Relaxed structures from a DFT study of As on Ca's site in CaF2 (Fm-3m)

They can include metastable forms and reference structures, such as a clean host or a free molecule. Learned potentials proposed many of the starting structures, and made any amorphous part.

A periodic cell (AsCa19F40, charge -5), relaxed in r2SCAN:
60
Lattice="-2.7192 5.4383 8.1575 8.1575 5.4383 2.7192 -8.1575 5.4383 -2.7192" pbc="T T T"
F -6.135 7.511 -0.648
Ca -5.505 5.417 -0.222
Ca -2.789 2.664 -0.027
Ca -0.117 5.432 0.014
Ca -2.811 8.209 -0.026
F -1.571 6.739 1.191
F -4.175 4.078 1.302
F -1.531 4.097 1.254
F 3.894 4.09 1.343
F -4.208 6.799 1.296
F 3.925 6.762 1.337
F -4.19 9.555 1.335
F 1.091 4.174 1.408
F 1.059 6.697 1.422
F -6.924 6.714 1.512
F -1.597 9.308 1.565
F 2.132 8.709 2.139
Ca -2.837 5.444 2.601
Ca 2.565 5.452 2.643
Ca -5.54 8.132 2.672
Ca -2.715 10.88 2.709
Ca -0.031 2.696 2.811
Ca 0 8.217 2.784
F -8.475 8.553 3.045
F -1.503 6.79 3.814
F -1.485 4.17 3.889
F -4.142 6.775 3.981
F 3.982 6.765 4.047
F -3.968 9.444 4.035
F -3.986 12.309 4.018
F 1.355 4.119 4.058
F 1.342 6.766 4.077
F -6.519 9.573 4.099
F -1.403 9.582 4.171
F 1.246 9.613 4.228
F -1.433 12.198 4.178
F 6.594 6.983 4.271
As -9.747 10.798 5.131
Ca 2.634 8.181 5.395
Ca -5.253 10.886 5.405
Ca 0.031 5.424 5.522
Ca -2.62 8.007 5.499
Ca -0.093 10.889 5.585
Ca -2.589 13.779 5.563
F -0.396 7.69 5.8
F -4.369 6.982 6.576
F -3.977 9.506 6.735
F 4.024 9.545 6.707
F -6.561 9.56 6.737
F -6.581 12.188 6.743
F -3.961 12.241 6.714
F 1.617 6.752 6.824
F 1.35 9.515 6.866
F 1.369 12.225 6.872
F -1.416 9.559 6.97
F -1.4 12.19 6.997
Ca -0.044 7.947 8.09
Ca -0.006 13.781 8.095
Ca 2.669 10.868 8.164
F 3.764 9.32 9.3

A periodic cell (AsCa38F78, charge -5), relaxed in r2SCAN:
117
Lattice="-8.1575 5.4383 8.1575 -8.1575 -8.1575 5.4383 8.1575 5.4383 8.1575" pbc="T T T"
F -1.555 -1.559 1.56
Ca -2.696 -0.008 2.709
F -4.001 -4.029 4.101
F -4.114 -1.324 4.121
F -4.073 1.35 4.059
F -1.377 -1.351 4.153
F -1.39 1.334 4.172
F 1.261 1.345 4.257
Ca -5.382 -5.652 5.377
Ca -2.732 -2.697 5.424
Ca -2.739 2.715 5.43
Ca 2.715 2.674 5.422
Ca -0.026 0.007 5.492
Ca -5.458 0.142 5.506
F -5.642 3.031 5.726
F -4.061 -4.063 6.779
F -4.093 -1.357 6.816
F -1.394 -1.358 6.809
F -6.789 -1.29 6.786
F -3.971 1.306 6.836
F -1.205 4.048 6.787
F -3.741 4.143 6.811
F 1.385 4.059 6.834
F 3.993 4.078 6.817
F -6.966 -3.867 6.867
F 1.388 1.342 6.897
F -1.333 1.365 6.868
F -6.849 1.319 6.974
F -5.98 -6.009 7.553
Ca -8.085 -5.496 8.117
Ca -5.447 -2.782 8.127
Ca -5.348 2.906 8.085
Ca -8.195 -0.044 8.167
Ca -2.7 -0.016 8.212
Ca 0.037 2.695 8.207
Ca -2.522 5.443 8.164
Ca 2.719 5.439 8.184
F -9.463 -4.11 9.495
F -4.072 -4.086 9.527
F -6.773 -1.46 9.495
F -9.502 -1.425 9.527
F -4.094 -1.383 9.518
F -1.367 -1.385 9.471
F -9.577 1.275 9.477
F -4.043 1.319 9.505
F -3.767 4.1 9.465
F 4.013 4.084 9.541
F -6.773 -4.1 9.576
F -6.973 1.107 9.601
F -1.332 1.331 9.561
F 1.335 1.399 9.562
F -1.211 4.066 9.557
F 1.388 4.095 9.564
F -5.897 3.191 10.311
Ca -5.422 5.409 10.646
Ca -8.068 2.769 10.796
Ca -8.11 -2.75 10.861
Ca -2.701 -2.719 10.901
Ca -10.894 0.012 10.872
Ca -5.44 0.037 10.85
Ca -2.718 2.705 10.88
Ca 0.029 5.474 10.921
Ca 0.149 -0.141 11.023
Ca 2.711 2.662 10.95
F -1.597 -1.148 12.051
F -6.77 -1.368 12.231
F -9.358 -1.339 12.209
F -9.474 1.383 12.201
F -4.064 1.359 12.24
F -4.035 4.105 12.244
F -1.363 4.141 12.241
F -1.359 6.83 12.243
F 1.315 6.804 12.241
F -11.903 -1.393 12.276
F -4.16 -1.364 12.25
F -6.775 1.352 12.271
F -1.343 1.445 12.255
F 1.377 4.137 12.258
F -6.887 4.156 12.328
F -4.074 6.787 12.251
F 1.321 1.463 12.388
As -15.12 -2.776 13.364
Ca -5.449 2.781 13.522
Ca -8.113 0.031 13.573
Ca -2.704 -0.016 13.611
Ca -0.023 2.781 13.602
Ca -2.724 5.494 13.588
Ca 0.182 8.348 13.768
F -1.604 9.316 14.75
F -11.938 -1.405 14.93
F -9.53 1.357 14.889
F -6.794 1.379 14.914
F -4.119 1.39 14.93
F -1.405 1.421 14.926
F -6.793 4.083 14.946
F -4.09 4.095 14.943
F -1.396 4.092 14.945
F -9.368 -1.326 14.972
F -6.77 -1.331 14.97
F -4.147 -1.347 14.972
F -1.346 6.742 14.953
F -4.085 6.784 14.981
F -1.543 -1.181 15.157
Ca -10.882 -0.002 16.327
Ca -8.193 2.715 16.268
Ca -2.701 2.704 16.279
Ca -2.697 8.178 16.316
Ca -5.448 0.05 16.401
Ca -5.453 5.406 16.427
F -6.86 1.451 17.543
F -6.899 4.035 17.534
F -9.525 1.38 17.593
F -3.976 1.387 17.599
F -3.99 4.063 17.606
F -4.089 6.827 17.675
Ca -5.348 2.711 19.133
F -5.722 5.05 19.39

A periodic cell (AsCa38F78, charge -5), relaxed in r2SCAN:
117
Lattice="-8.1575 5.4383 8.1575 -8.1575 -8.1575 5.4383 8.1575 5.4383 8.1575" pbc="T T T"
F -1.57 -1.588 1.581
Ca -2.705 -0.005 2.681
F -4.01 -4.067 4.06
F -4.09 -1.342 4.08
F -1.322 -1.346 4.106
F -4.069 1.366 4.076
F -1.355 1.359 4.175
F 1.387 1.356 4.156
Ca -5.49 -5.483 5.367
Ca -2.724 -2.701 5.379
Ca 0.021 0.025 5.428
Ca -5.452 0.07 5.45
Ca -2.755 2.745 5.457
Ca 2.827 2.735 5.459
F -6.063 3.295 6.007
F -4.093 -4.087 6.735
F -1.381 -1.326 6.68
F -6.839 -4.051 6.849
F -6.787 -1.401 6.8
F -4.081 -1.364 6.76
F -4.011 1.335 6.797
F -1.331 1.375 6.813
F 1.392 1.378 6.826
F -1.308 4.074 6.805
F 1.333 4.076 6.806
F -3.922 4.104 6.903
F 3.925 4.142 6.884
F -6.592 -6.634 6.988
F -6.721 1.143 6.968
Ca -8.146 -5.478 8.139
Ca -5.456 -2.749 8.106
Ca -5.46 2.74 8.094
Ca -8.137 -0.049 8.215
Ca -2.721 0.004 8.202
Ca 0.026 2.714 8.162
Ca -2.664 5.432 8.199
Ca 2.677 5.441 8.209
F -1.335 -1.411 9.207
F -4.152 -4.065 9.413
F -4.159 -1.391 9.408
F -1.33 1.419 9.445
F -9.515 -4.098 9.523
F -6.801 -4.109 9.549
F -9.526 -1.434 9.536
F -6.791 -1.433 9.53
F -9.517 1.257 9.49
F -4.098 1.394 9.484
F 1.349 1.39 9.517
F -1.301 4.084 9.548
F 1.336 4.08 9.543
F 4.002 4.088 9.533
F -6.785 1.247 9.574
F -3.956 4.066 9.568
F -6.587 3.886 9.652
Ca -2.65 -2.718 10.787
Ca -0.085 -0.195 10.816
Ca -8.134 2.723 10.806
Ca -5.43 5.415 10.835
Ca -8.143 -2.751 10.872
Ca -10.925 -0.029 10.856
Ca -5.314 -0.025 10.885
Ca -2.661 2.629 10.906
Ca 2.725 2.681 10.886
Ca 0.014 5.464 10.894
F -2.455 -0.303 11.09
F -9.471 -1.369 12.214
F -6.824 -1.36 12.217
F -9.493 1.352 12.161
F -6.749 1.358 12.198
F -6.786 4.084 12.245
F 1.37 4.187 12.235
F -4.088 6.774 12.224
F -1.338 6.771 12.153
F 1.347 6.833 12.224
F -12.097 -1.413 12.321
F -4.218 -1.433 12.319
F -4.063 1.398 12.282
F -1.19 1.438 12.281
F -4.021 4.096 12.256
F -1.355 4.113 12.264
As -0.292 -2.689 12.414
F 1.464 1.621 12.427
Ca -2.556 -0.18 13.419
Ca -8.144 0.015 13.524
Ca -0.083 8.381 13.546
Ca -5.386 2.739 13.566
Ca 0.003 2.77 13.635
Ca -2.664 5.56 13.624
F -2.432 8.49 13.836
F -9.538 1.353 14.78
F -6.775 1.357 14.809
F -6.751 4.114 14.845
F -9.471 -1.333 14.932
F -1.357 1.427 14.947
F -12.151 -1.377 14.967
F -4.152 -1.368 14.966
F -6.831 -1.333 14.954
F -4.074 1.362 14.952
F -4.052 4.092 14.954
F -1.376 4.101 14.988
F -1.19 6.734 15.007
F -4.082 6.757 15.007
F -1.566 -1.149 15.205
Ca -8.148 2.725 16.132
Ca -2.594 8.304 16.153
Ca -10.89 0.002 16.326
Ca -5.42 0.022 16.318
Ca -2.735 2.685 16.297
Ca -5.423 5.445 16.365
F -9.493 1.408 17.341
F -6.823 1.415 17.391
F -6.848 4.054 17.4
F -4.07 4.05 17.649
F -4.067 1.375 17.677
F -4.057 6.818 17.662
Ca -5.665 2.735 19.043
F -6.038 4.923 19.56

A periodic cell (AsCa19F40, charge -4, atomic moments summing to 0.5 μB), relaxed in r2SCAN:
60
Lattice="-2.7192 5.4383 8.1575 8.1575 5.4383 2.7192 -8.1575 5.4383 -2.7192" pbc="T T T"
F -6.669 6.906 -1.228
Ca -2.638 2.699 -0.053
As -0.83 10.001 -0.078
Ca -5.436 5.435 -0.021
Ca -2.833 8.163 -0.035
F -1.347 6.686 1.102
F -3.995 4.108 1.286
F -1.306 4.13 1.293
F 1.336 4.071 1.347
F -4.152 6.785 1.282
F -4.287 9.639 1.31
F 3.869 4.127 1.423
F 1.279 6.737 1.378
F 4.021 6.798 1.354
F -6.756 6.898 1.424
F 1.754 9.217 1.663
F -2.428 8.469 2.353
Ca -0.114 8.239 2.498
Ca -2.634 10.791 2.533
Ca -2.645 5.555 2.606
Ca 0.006 2.74 2.739
Ca 2.644 5.541 2.715
Ca -5.307 8.212 2.749
F -9.062 9.217 3.704
F -1.37 4.179 3.945
F -3.94 12.25 3.913
F -3.977 6.819 3.973
F -1.232 6.802 3.985
F 4.028 6.86 4.013
F 1.315 4.151 4.067
F 1.373 6.932 4.085
F -6.585 9.617 4.067
F -3.981 9.619 4.115
F -1.148 9.681 4.078
F 1.482 9.655 4.21
F -1.288 12.327 4.231
F 6.633 7.068 4.321
Ca -2.618 8.175 5.319
Ca 0.042 5.493 5.412
Ca -5.285 11.01 5.412
Ca 2.795 8.239 5.482
Ca 0.098 10.967 5.486
Ca -2.749 13.707 5.471
F -4.233 7.097 6.474
F -1.207 6.911 6.642
F -6.603 9.555 6.722
F 4.187 9.678 6.66
F -3.774 12.078 6.686
F 1.439 6.827 6.764
F -1.283 9.507 6.754
F -3.959 9.553 6.776
F 1.354 9.589 6.827
F -6.78 12.154 6.789
F 1.527 12.291 6.839
F -1.16 12.141 6.939
Ca 0.032 8.124 8.149
Ca -2.622 10.824 8.11
Ca 0.095 13.643 8.136
Ca 2.814 10.757 8.311
F 3.06 8.433 8.472

A periodic cell (AsCa38F78, charge -4, atomic moments summing to 0.5 μB), relaxed in r2SCAN:
117
Lattice="-8.1575 5.4383 8.1575 -8.1575 -8.1575 5.4383 8.1575 5.4383 8.1575" pbc="T T T"
F -2.53 -2.52 2.426
Ca -2.692 -0.154 2.527
F -4.119 -4.113 4.104
F -4.138 -1.31 4.118
F -1.242 -1.26 4.084
F -4.068 1.355 4.053
F 1.383 1.389 4.141
F -1.323 1.379 4.189
Ca -2.694 -2.684 5.291
Ca -5.477 -5.487 5.449
Ca -5.438 0.04 5.429
Ca 0.016 0.035 5.448
Ca -2.727 2.696 5.429
Ca 2.783 2.728 5.436
F -6.455 3.77 6.449
F -1.382 -1.35 6.734
F -6.792 -4.053 6.795
F -4.057 -4.057 6.77
F -6.766 -1.409 6.768
F -4.068 -1.354 6.787
F -6.775 1.235 6.833
F -4.064 1.353 6.798
F 1.343 1.381 6.836
F -3.967 4.1 6.814
F -1.353 4.068 6.797
F 1.267 4.076 6.791
F -6.692 -6.712 6.923
F -1.369 1.359 6.855
F 3.825 4.127 6.862
Ca -8.152 -5.478 8.147
Ca -5.406 -2.729 8.136
Ca -8.124 -0.102 8.142
Ca -2.721 -0.025 8.178
Ca -5.489 2.721 8.151
Ca -0.021 2.721 8.177
F -1.301 -1.315 9.394
F -9.518 1.115 9.405
F 3.828 4.119 9.448
F -9.525 -4.103 9.508
F -6.801 -4.089 9.517
F -4.126 -4.038 9.467
F -9.524 -1.46 9.515
F -6.774 -1.436 9.516
F -4.065 -1.363 9.527
F -6.825 1.224 9.499
F -4.086 1.367 9.51
F -1.389 1.391 9.532
F 1.319 1.374 9.523
F -3.975 4.114 9.501
F -1.352 4.108 9.522
F 1.267 4.091 9.53
F -6.475 3.785 9.83
Ca -8.312 2.742 10.664
Ca -8.177 -2.752 10.86
Ca -5.438 0 10.864
Ca -0.006 -0.015 10.893
Ca -10.89 0.051 10.86
Ca -2.724 2.738 10.88
Ca 2.767 2.723 10.88
Ca -5.452 5.441 10.868
Ca -0.006 5.469 10.891
Ca -2.691 -2.868 11.063
F -1.645 -1.047 11.936
F -12.193 -1.356 12.228
F -9.515 -1.365 12.21
F -6.872 -1.336 12.212
F -9.481 1.308 12.242
F -6.801 1.383 12.19
F -4.079 1.365 12.228
F 1.357 1.415 12.242
F -1.348 1.476 12.245
F -4.045 4.088 12.24
F -1.359 4.132 12.237
F 1.355 4.113 12.221
F -4.09 6.79 12.203
F -1.33 6.794 12.166
F -4.213 -1.358 12.252
F -6.758 4.151 12.348
F 1.344 6.831 12.265
Ca -5.45 2.729 13.545
Ca -10.862 -2.69 13.59
Ca -5.545 -2.674 13.596
Ca -2.729 -0.055 13.599
Ca -8.171 0.035 13.568
Ca 0.002 2.732 13.582
Ca -2.713 5.52 13.589
Ca -0.143 8.205 13.755
F -2.506 8.385 13.924
F -4.207 -1.359 14.94
F -9.51 -1.323 14.937
F -9.529 1.384 14.912
F -6.797 1.367 14.881
F -4.097 1.355 14.944
F -1.339 1.418 14.932
F -4.091 4.047 14.942
F -1.381 4.012 14.94
F -12.176 -1.331 14.957
F -6.863 -1.319 14.968
F -6.808 4.076 14.959
F -1.271 6.559 14.965
F -4.193 6.675 14.972
F -1.61 -1.092 15.228
Ca -5.451 0.006 16.332
Ca -8.164 2.738 16.27
Ca -2.727 2.685 16.29
Ca -5.494 5.38 16.317
Ca -2.862 8.045 16.321
As -0.922 9.931 16.289
Ca -10.858 0.053 16.38
F -6.792 1.413 17.533
F -9.449 1.471 17.605
F -6.803 4.079 17.642
F -4.07 1.346 17.672
F -4.067 4.047 17.652
F -4.219 6.681 17.659
Ca -5.453 2.719 19.037
F -6.689 4.189 20.27

A periodic cell (AsCa19F40, charge -4, atomic moments summing to 0.5 μB), relaxed in r2SCAN:
60
Lattice="-2.7192 5.4383 8.1575 8.1575 5.4383 2.7192 -8.1575 5.4383 -2.7192" pbc="T T T"
F -4.086 4.175 -1.325
F -6.416 7.073 -1.013
As -0.808 0.888 -0.064
Ca -2.812 2.747 -0.007
Ca -5.453 5.441 0.035
Ca -2.657 8.184 -0.002
F -1.311 4.205 1.225
F -4.158 4.086 1.334
F -1.338 6.759 1.319
F 1.31 4.12 1.399
F 4.025 4.087 1.399
F -4.018 6.762 1.353
F 1.32 6.786 1.406
F -4.146 9.443 1.355
F -6.716 6.685 1.532
F 3.871 6.759 1.475
F 1.472 9.399 1.54
F -1.517 9.27 1.626
Ca -0.11 2.626 2.565
Ca -2.646 10.967 2.58
Ca -2.664 5.313 2.668
Ca 2.64 5.339 2.766
Ca -5.378 8.068 2.838
Ca -0.012 8.139 2.783
F -3.965 6.629 4.006
F -1.373 6.684 3.97
F -9.378 9.411 3.991
F -3.943 9.517 3.979
F 1.354 3.954 4.12
F -1.262 4.056 4.052
F 1.308 6.74 4.115
F 3.86 6.671 4.077
F -6.738 9.495 4.075
F -1.188 12.072 4.146
F 1.391 9.435 4.193
F -4.002 12.143 4.15
F -1.304 9.422 4.26
F 5.742 7.826 5.091
Ca -2.644 13.58 5.39
Ca 0.018 5.384 5.452
Ca -2.773 8.067 5.535
Ca 2.818 8.092 5.513
Ca -5.306 10.746 5.461
Ca 0.07 10.782 5.533
F -5.156 7.907 5.724
F -0.894 7.137 6.422
F 1.551 6.686 6.841
F 4.145 9.486 6.754
F -3.886 9.633 6.829
F -6.613 12.207 6.78
F -3.968 12.188 6.798
F -1.296 12.246 6.822
F 1.48 9.448 6.886
F -1.24 9.605 6.948
F 1.335 12.14 6.868
Ca 0.057 8.112 8.185
Ca -2.642 10.924 8.163
Ca 0.03 13.63 8.198
Ca 2.804 10.999 8.365
F 3.924 9.226 9.269

A periodic cell (AsCa38F78, charge -4, atomic moments summing to 0.5 μB), relaxed in r2SCAN:
117
Lattice="-8.1575 5.4383 8.1575 -8.1575 -8.1575 5.4383 8.1575 5.4383 8.1575" pbc="T T T"
F -1.608 -1.645 1.611
Ca -2.683 0.145 2.516
F -4.077 -4.092 4.07
F -4.071 -1.359 4.058
F -4.123 1.312 4.115
F -1.267 1.251 4.119
F -1.323 -1.4 4.17
F 1.389 1.285 4.219
Ca -2.692 2.662 5.345
Ca -5.499 -5.444 5.436
Ca -2.728 -2.7 5.404
Ca 2.711 2.713 5.413
Ca -5.409 0.01 5.451
Ca -0.004 -0.026 5.464
F -6.692 3.992 6.66
F -4.086 -4.079 6.786
F -6.825 -3.963 6.777
F -4.071 -1.372 6.793
F -1.382 -1.374 6.837
F -6.769 -1.314 6.813
F -6.797 1.332 6.79
F -4.054 1.337 6.811
F -1.366 1.333 6.807
F -4.016 4.045 6.779
F -1.352 4.041 6.792
F 1.295 4.039 6.775
F 3.954 4.079 6.804
F 1.362 1.348 6.87
F -6.461 -6.495 7.145
Ca -8.313 -5.477 7.964
Ca -5.476 2.766 8.131
Ca -2.706 5.407 8.148
Ca 2.616 5.388 8.148
Ca -5.448 -2.766 8.157
Ca -8.158 -0.013 8.162
Ca -0.013 2.685 8.166
Ca -2.704 -0.038 8.278
F -9.477 -4.065 9.547
F -6.807 -4.119 9.494
F -4.066 -4.076 9.528
F -1.263 -1.465 9.481
F -9.525 -1.41 9.509
F -6.809 -1.395 9.514
F -4.147 -1.413 9.465
F -9.516 1.25 9.496
F -6.804 1.304 9.503
F -4.125 1.389 9.477
F -1.334 1.404 9.469
F -4.03 4.069 9.515
F -1.354 4.08 9.524
F 1.288 4.053 9.531
F 3.957 4.067 9.49
F 1.344 1.331 9.563
F -6.685 3.968 9.623
Ca -8.16 -2.75 10.848
Ca -8.163 2.734 10.843
Ca -10.889 -0.026 10.862
Ca -5.385 -0.007 10.861
Ca -2.73 2.658 10.872
Ca 2.718 2.715 10.879
Ca -5.45 5.431 10.867
Ca -0.021 5.47 10.883
Ca -0.145 -0.028 11.045
Ca -2.691 -2.56 11.06
F -2.535 -0.196 11.157
F -12.131 -1.404 12.247
F -9.507 -1.391 12.217
F -6.888 -1.375 12.211
F -9.539 1.328 12.205
F -6.831 1.338 12.212
F -4.207 1.475 12.248
F -4.071 4.106 12.248
F -1.375 4.179 12.231
F 1.378 4.161 12.22
F -4.065 6.809 12.233
F -1.365 6.821 12.232
F 1.359 6.812 12.225
F -4.33 -1.397 12.299
F 1.365 1.503 12.271
F -1.307 1.607 12.271
F -6.814 4.065 12.256
As -0.9 -1.758 13.58
Ca -8.18 -0.007 13.562
Ca -2.857 0.109 13.582
Ca -5.497 2.775 13.58
Ca 0.029 2.819 13.591
Ca -2.727 5.469 13.609
Ca 0.003 8.197 13.592
F -1.614 9.247 14.669
F -12.131 -1.388 14.929
F -9.513 -1.355 14.947
F -6.891 -1.358 14.945
F -4.331 -1.422 14.889
F -6.828 1.339 14.899
F -9.54 1.353 14.881
F -4.207 1.473 14.928
F -1.34 1.581 14.861
F -6.806 4.081 14.937
F -4.089 4.106 14.959
F -1.376 4.133 14.965
F -1.339 6.735 14.968
F -4.097 6.798 14.958
F -2.513 -0.229 15.989
Ca -10.888 0.019 16.312
Ca -5.377 -0.013 16.304
Ca -2.72 2.64 16.302
Ca -8.148 2.681 16.287
Ca -2.727 8.207 16.3
Ca -5.453 5.424 16.356
F -9.474 1.333 17.549
F -6.785 4.014 17.549
F -6.769 1.335 17.593
F -4.087 1.366 17.697
F -4.058 4.063 17.656
F -4.086 6.787 17.675
Ca -5.454 2.714 19.03
F -6.447 4.405 20.032

A periodic cell (AsCa19F40, charge -4, atomic moments summing to 0.5 μB), relaxed in r2SCAN:
60
Lattice="-2.7192 5.4383 8.1575 8.1575 5.4383 2.7192 -8.1575 5.4383 -2.7192" pbc="T T T"
F -3.992 4.091 -1.307
F -3.993 6.729 -1.31
F -6.597 7.004 -1.124
Ca -2.685 8.239 -0.066
Ca -2.71 2.659 0.012
Ca -5.462 5.44 -0.006
Ca 0.019 5.442 0.11
F -4.129 4.047 1.291
F -1.409 4.088 1.321
F -1.41 6.794 1.284
F -4.114 6.854 1.285
F -4.162 9.548 1.431
F 1.251 4.126 1.519
F 3.87 4.107 1.495
F 3.907 6.748 1.505
F -6.815 6.766 1.49
F 1.278 6.792 1.487
F 1.523 9.372 1.526
F -1.564 9.345 1.589
Ca -2.74 5.452 2.607
Ca -0.021 2.676 2.781
Ca 2.625 5.432 2.82
Ca -5.449 8.168 2.797
Ca -0.019 8.222 2.766
Ca -2.694 10.876 2.763
F -8.899 8.941 3.579
F -1.39 4.116 3.908
F -4.059 6.765 3.887
F -1.404 6.782 3.861
F 1.331 6.798 4.132
F -3.971 9.494 4.123
F -3.999 12.225 4.093
F 1.306 4.071 4.198
F 3.993 6.791 4.157
F -6.585 9.513 4.231
F 1.358 9.544 4.175
F -1.344 9.581 4.193
F -1.348 12.242 4.239
F 6.613 6.957 4.32
Ca -0.146 5.488 5.466
Ca -2.652 8.053 5.488
Ca 2.651 8.125 5.541
Ca -5.287 10.874 5.536
Ca -2.757 13.742 5.46
Ca -0.034 10.856 5.583
F -0.448 7.661 5.969
F -4.73 7.411 6.185
F 4.105 9.546 6.557
F 1.517 6.661 6.919
F -3.961 9.591 6.884
F 1.362 9.55 6.859
F -3.893 12.19 6.872
F 1.402 12.202 6.876
F -1.377 9.571 7.026
F -1.292 12.122 7.006
As -2.797 5.472 7.071
Ca 0.052 8.106 8.165
Ca 2.834 10.824 8.155
Ca 0.069 13.589 8.217
F 3.16 8.638 8.623

A periodic cell (AsCa19F40, charge +3), relaxed in HSE06:
60
Lattice="-2.7192 5.4383 8.1575 8.1575 5.4383 2.7192 -8.1575 5.4383 -2.7192" pbc="T T T"
F -7.25 6.105 -1.847
F -4.273 4.06 -1.271
F -4.373 6.804 -1.326
Ca 0.001 5.501 0.001
Ca -2.9 7.968 -0.027
As 0 10.385 0
Ca -2.759 2.831 0.155
Ca -5.357 5.439 0.169
F 0.93 9.159 0.873
F -6.801 6.859 1.146
F -1.165 10.12 1.236
F 1.416 3.882 1.344
F -1.328 7.066 1.302
F -3.923 9.481 1.33
F -1.342 4.35 1.447
F 1.508 6.691 1.397
F -4.073 4.111 1.516
F -4.085 6.768 1.494
Ca 2.813 5.364 2.722
Ca -5.437 8.227 2.72
Ca -2.793 11.008 2.733
Ca -0.086 2.883 2.804
Ca 0.037 7.998 2.805
Ca -2.731 5.466 2.873
F -1.356 9.521 3.875
F 1.358 9.507 3.884
F -1.346 6.785 4.034
F 4.016 6.801 4.034
F 1.424 4.144 4.101
F 1.398 6.802 4.095
F -6.952 9.48 4.11
F -4.142 9.582 4.058
F -4.115 12.241 4.064
F -1.371 12.223 4.126
F -9.712 10.121 4.201
F -1.36 4.083 4.284
F -4.074 6.859 4.294
F 6.643 7.142 4.283
Ca 0.014 10.905 5.285
Ca 0.077 5.57 5.427
Ca 2.72 8.126 5.439
Ca -2.631 8.322 5.356
Ca -5.53 10.802 5.437
Ca -2.754 13.437 5.354
F -1.202 7.143 6.596
F 1.356 9.55 6.642
F -1.374 9.789 6.712
F 1.368 12.207 6.666
F 1.425 6.801 6.844
F -4.133 9.321 6.815
F -4.225 12.13 6.762
F -1.39 12.505 6.858
F 4.082 9.507 6.993
F -3.624 6.109 7.288
F -3.652 14.601 7.282
Ca 0.044 8.27 8.005
Ca 2.64 10.876 7.99
Ca 0.182 13.406 8.186
F 1.555 9.499 9.43
F 1.657 12.243 9.484

A periodic cell (AsCa19F40, charge +2, net moment 1 μB), relaxed in HSE06:
60
Lattice="-2.7192 5.4383 8.1575 8.1575 5.4383 2.7192 -8.1575 5.4383 -2.7192" pbc="T T T"
F -7.079 6.33 -1.663
F -4.225 4.063 -1.3
F -4.257 6.802 -1.331
Ca 0.001 5.468 0.001
Ca -2.83 8.028 -0.013
As -0.005 10.548 0.003
Ca -2.743 2.766 0.114
Ca -5.402 5.437 0.087
F 1.029 9.287 0.998
F -6.793 6.839 1.221
F 1.41 3.905 1.347
F -1.345 6.979 1.327
F -3.977 9.474 1.347
F -1.247 9.94 1.276
F -1.339 4.263 1.415
F 1.458 6.695 1.385
F -4.087 6.762 1.436
F -4.074 4.09 1.455
Ca 2.782 5.375 2.719
Ca -5.439 8.194 2.72
Ca -2.775 10.964 2.744
Ca -0.06 2.798 2.763
Ca -2.723 5.455 2.807
Ca 0.015 8.054 2.773
F 1.359 9.513 3.936
F -1.355 6.776 4.025
F -1.366 9.502 3.963
F 1.411 4.12 4.085
F 1.374 6.812 4.081
F 4.015 6.783 4.055
F -6.904 9.475 4.094
F -4.131 9.558 4.073
F -4.09 12.249 4.077
F -1.363 12.215 4.131
F -1.351 4.063 4.2
F -4.081 6.84 4.216
F -9.645 9.971 4.17
F 6.655 7.045 4.25
Ca 0.058 5.53 5.414
Ca 2.721 8.138 5.438
Ca -2.658 8.238 5.397
Ca -5.5 10.814 5.44
Ca 0.006 10.894 5.35
Ca -2.734 13.492 5.384
F -1.199 7.064 6.615
F 1.359 9.53 6.701
F -1.378 9.711 6.746
F 1.37 12.2 6.723
F 1.431 6.784 6.823
F -4.127 9.346 6.814
F -4.174 12.136 6.774
F -1.373 12.428 6.832
F 4.082 9.513 6.937
F -3.781 6.338 7.084
F -3.755 14.732 7.153
Ca 0.031 8.208 8.045
Ca 2.688 10.876 8.071
Ca 0.116 13.465 8.175
F 1.508 9.502 9.459
F 1.545 12.24 9.491

A periodic cell (AsCa19F40, charge +1), relaxed in HSE06:
60
Lattice="-2.7192 5.4383 8.1575 8.1575 5.4383 2.7192 -8.1575 5.4383 -2.7192" pbc="T T T"
F -6.863 6.724 -1.429
F -4.132 4.069 -1.344
F -4.111 6.8 -1.349
Ca -2.715 2.724 0.014
Ca -5.429 5.448 0.019
Ca 0.002 5.44 0.001
Ca -2.739 8.13 0.003
As 0.002 10.804 0.002
F -1.248 9.615 1.249
F 1.247 9.613 1.247
F -6.796 6.804 1.333
F -4.071 4.083 1.384
F -1.35 4.074 1.385
F 1.386 4.071 1.353
F -4.074 6.793 1.375
F -1.358 6.83 1.376
F 1.377 6.827 1.36
F -4.025 9.508 1.361
Ca 0.012 2.725 2.716
Ca -2.716 5.435 2.747
Ca 2.748 5.437 2.718
Ca 0.006 8.131 2.741
Ca -5.437 8.16 2.72
Ca -2.734 10.889 2.727
F 6.863 6.731 4.02
F -1.375 9.506 4.027
F 1.362 9.51 4.027
F -1.342 4.068 4.133
F 1.383 4.085 4.073
F -4.079 6.804 4.106
F -1.351 6.8 4.108
F 1.373 6.793 4.077
F 4.104 6.802 4.08
F -6.85 9.508 4.079
F -4.101 9.524 4.086
F -4.09 12.231 4.083
F -1.367 12.238 4.051
F -9.627 9.616 4.192
Ca 0.017 5.451 5.432
Ca -2.73 8.163 5.443
Ca 2.721 8.158 5.439
Ca -5.465 10.876 5.44
Ca -0.001 10.874 5.412
Ca -2.724 13.57 5.418
F 1.336 6.802 6.798
F -4.103 9.511 6.806
F -1.367 9.513 6.774
F 1.354 9.521 6.774
F 1.357 12.231 6.784
F -4.094 12.265 6.799
F -1.359 12.268 6.783
F -4.013 6.725 6.867
F -1.421 6.731 6.858
F 4.078 9.51 6.851
Ca -0.002 8.164 8.145
Ca 2.712 10.886 8.141
Ca 0.022 13.567 8.155
F 1.414 9.507 9.503
F 1.393 12.239 9.508
F 4.193 9.613 9.631
